Relaxed structures: TiVSn2S8

In TiVSn2S8, every Ti atom was replaced by Mo, Hf or W. Each began in the structure of TiVSn2S8, and the atoms and the lattice relaxed within its symmetry.

HfVSn2S8 (C2/m), held on the lattice of TiVSn2S8, spin-polarized, relaxed in PBEsol:
{"group": "C2/m", "cell": {"a": 12.16, "b": 7.428, "c": 6.642, "beta": 122.97}, "sites": [["Hf", "2d", 0, 0.5, 0.5], ["S", "4i", 0.2327, 0.5, 0.2453], ["S", "4i", 0.2496, 0.5, 0.732], ["S", "8j", 0.004, 0.2612, 0.2409], ["Sn", "4e", 0.25, 0.25, 0], ["V", "2b", 0, 0.5, 0]]}
